TaNb2W2Si10 (Fmmm)

The starting structure is that of WSi2 (I4/mmm), with 1/5 of the W replaced by Ta and 2/5 of the W replaced by Nb in one ordered arrangement.

How was it computed?
The geometry is from r2SCAN (VASP, 450 eV cutoff) under symmetry constraints. Values from PBEsol (Quantum ESPRESSO) and the machine-learned potential PET-OMat-S follow a separate relaxation.

Computing times, on virtual CPUs of a shared Intel Xeon server
Method | k-points | One run
r2SCAN (VASP) | 8×8×8 | not given
PBEsol (Quantum ESPRESSO) | 8×8×8 | 4.1 min on 16 CPUs
r2SCAN-L (VASP) | 8×8×8 | not given
rMGGAC (VASP) | 8×8×8 | not given
PET-OMat-S | n/a | under 1 s on 1 CPU
One run is the wall time to compute the 15-atom cell from scratch, at fixed geometry with those k-points, plus any analysis of its bands, orbitals and charges, which differs between methods.

The density of states is a broadened average over interpolated bands, and can be 20% or more from the value at the Fermi level itself.

Where are the atoms?
The crystal is orthorhombic (Fmmm). Its primitive cell in POSCAR format:
TaNb2W2Si10
1.0
2.2985 4.007 0
-2.2985 4.007 0
-2.2985 0 11.4807
Si Nb Ta W
10 2 1 2
Direct
0.3669 0.9654 0.4016
0.0346 0.6331 0.4016
0.7682 0.5657 0.2025
0.4343 0.2318 0.2025
0.1673 0.1673 0
0.8327 0.8327 0
0.5657 0.7682 0.7975
0.2318 0.4343 0.7975
0.9654 0.3669 0.5984
0.6331 0.0346 0.5984
0.1006 0.8994 0.2012
0.8994 0.1006 0.7988
0.5 0.5 0
0.7008 0.2992 0.4016
0.2992 0.7008 0.5984

What is known of its stability?
At 0 K, PET-OMat-S finds no imaginary vibration in a supercell of 60 atoms.

What does the calculation predict?
Property | Method and value
Formation energy (eV/atom) | r2SCAN gives −0.366, PBEsol gives −0.510, PET-OMat-S gives −0.383
Volume per atom (Å³) | r2SCAN gives 14.10, PBEsol gives 13.97, PET-OMat-S gives 14.35
Bulk modulus (GPa) | PET-OMat-S gives 184
Density of states within 0.4 eV of E_F (states/eV per atom) | r2SCAN gives 0.22, PBEsol gives 0.24

It has no band gap in r2SCAN, and the states at the Fermi level are mainly Nb d and W d.